Relaxed structures: InSb

Films of InSb with (110) faces were cut to different thicknesses. Each has the bulk's composition, and bare surfaces. The in-plane lattice was held at the bulk's, and all atoms relaxed.

The (110) surface of InSb (F-43m), 9.3 Å film, relaxed in r2SCAN:
8
Lattice="6.5556 0 0 0 4.6355 0 0 0 19.9533" pbc="T T F"
Sb 1.609 0 6.19
In 2.954 2.318 7.082
In 0.183 0 8.655
Sb 5.087 2.318 8.914
Sb 1.809 0 11.04
In 3.46 2.318 11.298
In 6.232 0 12.871
Sb 4.887 2.318 13.763

The (110) surface of InSb (F-43m), 11.6 Å film, relaxed in r2SCAN:
10
Lattice="6.5556 0 0 0 4.6355 0 0 0 22.271" pbc="T T F"
Sb 1.545 0 6.227
In 2.919 2.318 7.043
In 0.176 0 8.733
Sb 5.078 2.318 8.836
Sb 1.742 0 11.136
In 3.405 2.318 11.136
Sb 5.078 2.318 13.435
In 0.176 0 13.538
In 2.919 2.318 15.228
Sb 1.545 0 16.044

The (110) surface of InSb (F-43m), 13.9 Å film, relaxed in r2SCAN:
12
Lattice="6.5556 0 0 0 4.6355 0 0 0 24.5888" pbc="T T F"
Sb 1.545 0 6.205
In 2.903 2.318 7.064
In 0.137 0 8.684
Sb 5.048 2.318 8.881
Sb 1.734 0 11.067
In 3.383 2.318 11.206
In 0.105 0 13.383
Sb 5.012 2.318 13.521
Sb 1.77 0 15.708
In 3.415 2.318 15.905
In 6.18 0 17.524
Sb 4.823 2.318 18.384
